Computed properties of Ga2InBAs4 (Pm)

This crystal was derived from Ga2AlBN4 (Pm; itself made from AlN by substitution) by replacing Al by In, then replacing N by As.

Quantum ESPRESSO relaxed the cell in PBEsol, with GBRV 1.5 ultrasoft PBEsol pseudopotentials, cutoffs of 50 Ry for the orbitals and 400 Ry for the density, and Gaussian smearing of 0.02 eV. A copy was also relaxed with the machine-learned potential PET-OMAD-S.

Computing times, on virtual CPUs of a shared server
Method | k-points | One run
PBEsol (Quantum ESPRESSO) | 4×7×4 | 3.2 min on 4 CPUs
SCAN (VASP) | 4×7×4 | not given
PET-OMAD-S | n/a | under 1 s on 1 CPU
One run is the wall time to compute the 8-atom cell from scratch, at fixed geometry with those k-points, plus any analysis of its bands, orbitals and charges, which differs between methods.

Formation energy (eV/atom): PBEsol gives −0.045, PET-OMAD-S gives −0.057
Volume per atom (Å³): PBEsol gives 21.46, PET-OMAD-S gives 21.49
Bulk modulus (GPa): PET-OMAD-S gives 69

It has no band gap in PBEsol.

At 0 K, PET-OMAD-S finds no imaginary vibration in a supercell of 64 atoms.

Monoclinic, Pm (No. 6), with a = 6.509 Å, b = 3.881 Å, c = 6.797 Å, β = 90.1°
B 1a (0.504, 0, 0.657)
As 1a (0.824, 0, 0.654), 1b (0.410, 1/2, 0.804), 1b (0.882, 1/2, 0.177), 1a (0.382, 0, 0.367)
In 1b (0.010, 1/2, 0.822)
Ga 1b (0.505, 1/2, 0.172), 1a (0.003, 0, 0.347)

In has 4 As at 2.55 to 2.61 Å; Ga has 4 As at 2.39 to 2.57 Å; B has 4 As at 2.08 to 2.27 Å.